Relaxed structures: ZrIrZnIn

A uniaxial stress strained ZrIrZnIn along [110]. Positive strain is tensile. The atoms and the rest of the lattice relaxed, so that the only stress is the imposed one.

ZrIrZnIn (F-43m), relaxed in MS-B86bl (VASP):
{"group": "F-43m", "cell": {"a": 6.52}, "sites": [["In", "4b", 0, 0, 0.5], ["Ir", "4d", 0.25, 0.25, 0.75], ["Zn", "4c", 0.25, 0.25, 0.25], ["Zr", "4a", 0, 0, 0]]}

ZrIrZnIn (F-43m), relaxed in optB88-vdW (CP2K):
{"group": "F-43m", "cell": {"a": 6.587}, "sites": [["In", "4b", 0, 0, 0.5], ["Ir", "4d", 0.25, 0.25, 0.75], ["Zn", "4c", 0.25, 0.25, 0.25], ["Zr", "4a", 0, 0, 0]]}

ZrIrZnIn (F-43m), -1% uniaxial strain along [110], relaxed in r2SCAN (our DFT code):
{"group": "Imm2", "cell": {"a": 4.566, "b": 4.574, "c": 6.639}, "sites": [["In", "2a", 0, 0, 0.4999], ["Ir", "2b", 0, 0.5, 0.2501], ["Zn", "2b", 0, 0.5, 0.7501], ["Zr", "2a", 0, 0, 0.9999]]}

ZrIrZnIn (F-43m), -1% uniaxial strain along [110], relaxed in PBEsol (our DFT code):
{"group": "Imm2", "cell": {"a": 4.538, "b": 4.541, "c": 6.609}, "sites": [["In", "2a", 0, 0, 0.5], ["Ir", "2b", 0, 0.5, 0.25], ["Zn", "2b", 0, 0.5, 0.75], ["Zr", "2a", 0, 0, 0]]}

ZrIrZnIn (F-43m), -1% uniaxial strain along [110], relaxed in MS-B86bl (VASP):
{"group": "Imm2", "cell": {"a": 4.564, "b": 4.576, "c": 6.618}, "sites": [["In", "2a", 0, 0, 0.4998], ["Ir", "2b", 0, 0.5, 0.2501], ["Zn", "2b", 0, 0.5, 0.7502], ["Zr", "2a", 0, 0, 0.9999]]}

ZrIrZnIn (F-43m), -1% uniaxial strain along [110], relaxed in HSE06 (our DFT code):
{"group": "Imm2", "cell": {"a": 4.56, "b": 4.573, "c": 6.624}, "sites": [["In", "2a", 0, 0, 0.4999], ["Ir", "2b", 0, 0.5, 0.2501], ["Zn", "2b", 0, 0.5, 0.7502], ["Zr", "2a", 0, 0, 0.9999]]}

ZrIrZnIn (F-43m), -1% uniaxial strain along [110], relaxed in optB88-vdW (CP2K):
{"group": "I-4m2", "cell": {"a": 4.611, "c": 6.722}, "sites": [["In", "2b", 0, 0, 0.5], ["Ir", "2d", 0, 0.5, 0.75], ["Zn", "2c", 0, 0.5, 0.25], ["Zr", "2a", 0, 0, 0]]}

ZrIrZnIn (F-43m), +1% uniaxial strain along [110], relaxed in r2SCAN (our DFT code):
{"group": "Imm2", "cell": {"a": 4.644, "b": 4.658, "c": 6.42}, "sites": [["In", "2a", 0, 0, 0.5002], ["Ir", "2b", 0, 0.5, 0.7499], ["Zn", "2b", 0, 0.5, 0.2498], ["Zr", "2a", 0, 0, 0.0001]]}

ZrIrZnIn (F-43m), +1% uniaxial strain along [110], relaxed in PBEsol (our DFT code):
{"group": "Imm2", "cell": {"a": 4.619, "b": 4.63, "c": 6.375}, "sites": [["In", "2a", 0, 0, 0.5001], ["Ir", "2b", 0, 0.5, 0.7499], ["Zn", "2b", 0, 0.5, 0.2499], ["Zr", "2a", 0, 0, 0.0001]]}

ZrIrZnIn (F-43m), +1% uniaxial strain along [110], relaxed in MS-B86bl (VASP):
{"group": "Imm2", "cell": {"a": 4.651, "b": 4.656, "c": 6.395}, "sites": [["In", "2a", 0, 0, 0.5], ["Ir", "2b", 0, 0.5, 0.2501], ["Zn", "2b", 0, 0.5, 0.75], ["Zr", "2a", 0, 0, 0]]}

ZrIrZnIn (F-43m), +1% uniaxial strain along [110], relaxed in HSE06 (our DFT code):
{"group": "Imm2", "cell": {"a": 4.638, "b": 4.653, "c": 6.414}, "sites": [["In", "2a", 0, 0, 0.5001], ["Ir", "2b", 0, 0.5, 0.7498], ["Zn", "2b", 0, 0.5, 0.2498], ["Zr", "2a", 0, 0, 0.0002]]}

ZrIrZnIn (F-43m), +1% uniaxial strain along [110], relaxed in optB88-vdW (CP2K):
{"group": "Imm2", "cell": {"a": 4.696, "b": 4.704, "c": 6.471}, "sites": [["In", "2a", 0, 0, 0.5001], ["Ir", "2b", 0, 0.5, 0.7499], ["Zn", "2b", 0, 0.5, 0.25], ["Zr", "2a", 0, 0, 0.0001]]}

ZrIrZnIn (F-43m), +2% uniaxial strain along [110], relaxed in r2SCAN (our DFT code):
{"group": "Imm2", "cell": {"a": 4.669, "b": 4.704, "c": 6.335}, "sites": [["In", "2a", 0, 0, 0.5004], ["Ir", "2b", 0, 0.5, 0.7496], ["Zn", "2b", 0, 0.5, 0.2496], ["Zr", "2a", 0, 0, 0.0004]]}

ZrIrZnIn (F-43m), +2% uniaxial strain along [110], relaxed in PBEsol (our DFT code):
{"group": "Imm2", "cell": {"a": 4.646, "b": 4.676, "c": 6.288}, "sites": [["In", "2a", 0, 0, 0.5003], ["Ir", "2b", 0, 0.5, 0.7497], ["Zn", "2b", 0, 0.5, 0.2497], ["Zr", "2a", 0, 0, 0.0003]]}

ZrIrZnIn (F-43m), +2% uniaxial strain along [110], relaxed in MS-B86bl (VASP):
{"group": "Imm2", "cell": {"a": 4.669, "b": 4.702, "c": 6.321}, "sites": [["In", "2a", 0, 0, 0.5003], ["Ir", "2b", 0, 0.5, 0.7495], ["Zn", "2b", 0, 0.5, 0.2499], ["Zr", "2a", 0, 0, 0.0003]]}

ZrIrZnIn (F-43m), +2% uniaxial strain along [110], relaxed in HSE06 (our DFT code):
{"group": "Imm2", "cell": {"a": 4.664, "b": 4.699, "c": 6.329}, "sites": [["In", "2a", 0, 0, 0.5003], ["Ir", "2b", 0, 0.5, 0.7496], ["Zn", "2b", 0, 0.5, 0.2497], ["Zr", "2a", 0, 0, 0.0004]]}

ZrIrZnIn (F-43m), +2% uniaxial strain along [110], relaxed in optB88-vdW (CP2K):
{"group": "Imm2", "cell": {"a": 4.725, "b": 4.751, "c": 6.378}, "sites": [["In", "2a", 0, 0, 0.5003], ["Ir", "2b", 0, 0.5, 0.7495], ["Zn", "2b", 0, 0.5, 0.2499], ["Zr", "2a", 0, 0, 0.0003]]}

ZrIrZnIn (F-43m), +2% uniaxial strain along [110], other dimensions held, relaxed in r2SCAN (our DFT code):
{"group": "Imm2", "cell": {"a": 4.612, "b": 4.704, "c": 6.522}, "sites": [["In", "2a", 0, 0, 0.501], ["Ir", "2b", 0, 0.5, 0.7491], ["Zn", "2b", 0, 0.5, 0.2488], ["Zr", "2a", 0, 0, 0.0011]]}

ZrIrZnIn (F-43m), +2% uniaxial strain along [110], other dimensions held, relaxed in PBEsol (our DFT code):
{"group": "Imm2", "cell": {"a": 4.584, "b": 4.676, "c": 6.483}, "sites": [["In", "2a", 0, 0, 0.499], ["Ir", "2b", 0, 0.5, 0.2509], ["Zn", "2b", 0, 0.5, 0.7511], ["Zr", "2a", 0, 0, 0.999]]}

ZrIrZnIn (F-43m), +2% uniaxial strain along [110], other dimensions held, relaxed in MS-B86bl (VASP):
{"group": "Imm2", "cell": {"a": 4.61, "b": 4.702, "c": 6.52}, "sites": [["In", "2a", 0, 0, 0.5008], ["Ir", "2b", 0, 0.5, 0.7486], ["Zn", "2b", 0, 0.5, 0.2496], ["Zr", "2a", 0, 0, 0.001]]}

ZrIrZnIn (F-43m), +2% uniaxial strain along [110], other dimensions held, relaxed in HSE06 (our DFT code):
{"group": "Imm2", "cell": {"a": 4.607, "b": 4.699, "c": 6.515}, "sites": [["In", "2a", 0, 0, 0.5008], ["Ir", "2b", 0, 0.5, 0.7489], ["Zn", "2b", 0, 0.5, 0.249], ["Zr", "2a", 0, 0, 0.0012]]}

ZrIrZnIn (F-43m), +2% uniaxial strain along [110], other dimensions held, relaxed in optB88-vdW (CP2K):
{"group": "Imm2", "cell": {"a": 4.658, "b": 4.751, "c": 6.587}, "sites": [["In", "2a", 0, 0, 0.5009], ["Ir", "2b", 0, 0.5, 0.7483], ["Zn", "2b", 0, 0.5, 0.2496], ["Zr", "2a", 0, 0, 0.0013]]}
